Relaxed structures: Si6CSn5

In Si6CSn5, a fraction x of the Sn atoms was replaced by Ge. Every composition used one cell of 12 atoms with 5 of these sites, and the atoms and the lattice relaxed.

Si6CGe5 (Cm), relaxed in PBE (VASP):
{"group": "Cm", "cell": {"a": 16.596, "b": 3.808, "c": 7.673, "beta": 103.14}, "sites": [["C", "2a", 0.4167, 0, 0.9482], ["Ge", "2a", 0.0858, 0, 0.2813], ["Ge", "2a", 0.1756, 0, 0.0688], ["Ge", "2a", 0.3259, 0.5, 0.4206], ["Ge", "2a", 0.4178, 0, 0.4671], ["Ge", "2a", 0.4904, 0, 0.211], ["Si", "2a", 0.0736, 0, 0.7975], ["Si", "2a", 0.1601, 0, 0.5941], ["Si", "2a", 0.2478, 0.5, 0.6452], ["Si", "2a", 0.2626, 0.5, 0.1139], ["Si", "2a", 0.354, 0.5, 0.9205], ["Si", "2a", 0.4897, 0, 0.7819]]}
